Relaxed structures: Cu2HgSnSe3Te

One point defect at a time was put into Cu2HgSnSe3Te: Se vacancy (site 2 of 2); Hg-on-Sn antisite. The perfect cell has 32 atoms. Its lattice was held, and the atoms relaxed.

A neutral Se vacancy (site 2 of 2) in Cu2HgSnSe3Te (Cm), 32-atom cell, relaxed in r2SCAN:
31
Lattice="0 8.4291 0 -8.3995 -4.2145 5.8363 8.4783 -4.2145 5.8724" pbc="T T T"
Cu 0.012 6.358 0.12
Sn 1.969 3.633 2.581
Sn -2.146 0.034 2.767
Hg -2.007 4.32 3.046
Hg 2.226 -0.709 3.145
Se -4.111 0.044 4.477
Se 4.318 0.14 4.518
Te 0.002 0.166 4.545
Se 0.187 4.343 4.484
Te 4.003 4.318 4.529
Te -4.309 4.199 4.66
Cu 7.888 -2.293 5.515
Cu -3.594 -1.997 5.499
Cu 0.156 -2.068 5.805
Cu 4.214 -1.885 5.825
Cu 4.267 2.166 5.874
Cu 0.068 2.391 5.855
Cu -4.15 1.961 5.953
Se -1.909 -2.087 7.116
Se 2.174 -1.962 7.122
Se -6.282 1.813 7.08
Se 2.155 2.096 7.065
Se -2.03 2.177 7.076
Se 6.356 2.162 7.106
Se 6.248 -2.057 7.161
Sn -2.112 -4.187 8.642
Hg 2.217 -4.174 8.678
Sn 2.052 0.088 8.723
Hg -2.155 0.054 8.805
Te 0.031 -4.236 10.432
Se 0.063 -0.107 10.393

A neutral Se vacancy (site 2 of 2) in Cu2HgSnSe3Te (Cm), 32-atom cell, relaxed in PBEsol:
31
Lattice="0 8.3686 0 -8.3193 -4.1843 5.7951 8.3961 -4.1843 5.8291" pbc="T T T"
Cu 0.019 6.323 0.121
Sn 1.932 3.588 2.549
Sn -2.137 0.029 2.754
Hg -2.001 4.283 2.995
Hg 2.214 -0.72 3.156
Se -4.101 0.04 4.473
Te 0.006 0.176 4.537
Se 4.271 0.153 4.515
Se 0.169 4.32 4.454
Te 3.957 4.293 4.489
Te -4.255 4.156 4.641
Cu 7.824 -2.265 5.485
Cu -3.562 -1.988 5.462
Cu 0.161 -2.051 5.756
Cu 4.173 -1.868 5.771
Cu 4.233 2.166 5.828
Cu 0.064 2.389 5.811
Cu -4.113 1.944 5.917
Se -1.875 -2.054 7.049
Se -6.222 1.808 7.032
Se -2.007 2.139 7.008
Se 2.136 2.094 6.985
Se 6.297 2.127 7.033
Se 2.158 -1.974 7.053
Se 6.176 -2.027 7.094
Sn -2.086 -4.159 8.582
Hg 2.201 -4.157 8.606
Hg -2.122 0.054 8.73
Sn 2.029 0.084 8.656
Se 0.042 -0.107 10.34
Te 0.053 -4.198 10.378

A neutral Hg-on-Sn antisite in Cu2HgSnSe3Te (Cm), 32-atom cell, relaxed in r2SCAN:
32
Lattice="0 8.4291 0 -8.3995 -4.2145 5.8363 8.4783 -4.2145 5.8724" pbc="T T T"
Sn -2.174 0 2.838
Hg -2.064 4.215 2.824
Sn 2.07 4.215 2.829
Hg 2.376 0 2.902
Se -4.196 0 4.453
Te 0.042 0 4.498
Se 0.068 4.215 4.498
Se 4.319 0 4.63
Te -4.261 4.215 4.559
Te 4.239 4.215 4.57
Cu 0.019 -2.189 5.828
Cu -4.14 -1.971 5.831
Cu -4.14 1.971 5.831
Cu 0.019 2.189 5.828
Cu -8.354 -2.236 5.862
Cu 4.23 -2.004 5.899
Cu 4.23 2.004 5.899
Cu -8.354 2.236 5.862
Se -2.063 -2.155 7.001
Se -2.063 2.155 7.001
Se 6.373 -2.183 7.09
Se -6.244 -2.068 7.074
Se 2.112 -2.068 7.093
Se -6.244 2.068 7.074
Se 2.112 2.068 7.093
Se 6.373 2.183 7.09
Hg -2.049 0 8.507
Hg -2.104 -4.215 8.665
Sn 2.041 0 8.686
Hg 2.054 -4.215 8.754
Se 0.047 0 10.346
Te -0.024 -4.215 10.516

A neutral Hg-on-Sn antisite in Cu2HgSnSe3Te (Cm), 32-atom cell, relaxed in PBEsol:
32
Lattice="0 8.3686 0 -8.3193 -4.1843 5.7951 8.3961 -4.1843 5.8291" pbc="T T T"
Sn -2.157 0 2.815
Hg -2.038 4.184 2.795
Sn 2.042 4.184 2.808
Hg 2.332 0 2.865
Se -4.176 0 4.446
Te 0.051 0 4.49
Te -4.201 4.184 4.548
Se 0.043 4.184 4.491
Se 4.271 0 4.591
Te 4.209 4.184 4.556
Cu -8.276 -2.217 5.82
Cu 0.022 -2.177 5.79
Cu -4.103 -1.957 5.79
Cu -4.103 1.957 5.79
Cu -8.276 2.217 5.82
Cu 0.022 2.177 5.79
Cu 4.194 -1.987 5.855
Cu 4.194 1.987 5.855
Se -6.185 -2.072 7.002
Se -2.044 -2.131 6.954
Se 2.096 -2.072 7.021
Se 6.314 -2.146 7.016
Se -6.185 2.072 7.002
Se -2.044 2.131 6.954
Se 2.096 2.072 7.021
Se 6.314 2.146 7.016
Hg -2.016 0 8.473
Hg -2.093 -4.184 8.597
Sn 2.023 0 8.623
Hg 2.05 -4.184 8.678
Se 0.029 0 10.297
Te -0.024 -4.184 10.438
